Computed properties of HgGa2As2 (Cmmm)

This crystal was built from CdAl2Bi2 (Cmmm; itself made from InSn4 by substitution) by replacing Al by Ga, then replacing Bi by As, then replacing Cd by Hg.

We optimised the atoms and lattice with plane-wave LDA in our DFT code, keeping the symmetry. For comparison we relaxed it with the machine-learned potential PET-OMAD-S.

Computing times, on virtual CPUs of a shared Intel Xeon (Granite Rapids) server
Method | k-points | One run
LDA (our DFT code) | 14×10×10 | 3 min on 1 CPU
MS2 (VASP) | 14×10×10 | not given
PET-OMAD-S | n/a | under 1 s on 1 CPU
One run is the wall time to compute the 5-atom cell from scratch, at fixed geometry with those k-points, plus any analysis of its bands, orbitals and charges, which differs between methods.

A machine-learned potential finds that this structure, once disturbed, distorts and gains at least 22 meV per atom. The density of states is a broadened average over interpolated bands, and can be 20% or more from the value at the Fermi level itself.

data_HgGa2As2
_symmetry_space_group_name_H-M 'Cmmm'
_symmetry_Int_Tables_number 65
_cell_length_a 3.764
_cell_length_b 19.159
_cell_length_c 2.728
_cell_angle_alpha 90
_cell_angle_beta 90
_cell_angle_gamma 90
loop_
_atom_site_label
_atom_site_fract_x
_atom_site_fract_y
_atom_site_fract_z
Ga1 0 0.3939 0
Hg1 0 0 0
As1 0 0.2017 0

Property | Method and value
Formation energy (eV/atom) | LDA gives 0.058, PET-OMAD-S gives 0.071
Volume per atom (Å³) | LDA gives 19.67, PET-OMAD-S gives 20.42
Density of states at E_F (states/eV per atom) | LDA gives 0.39

It has no band gap in LDA, and the states at the Fermi level are mainly Ga p and As p. With 19×13×13 k-points in place of 14×10×10, LDA gives a density of states at E_F of 0.44 states/eV per atom.

At 0 K, PET-OMAD-S finds almost no stiffness against one strain. In LDA it is unstable against its elements.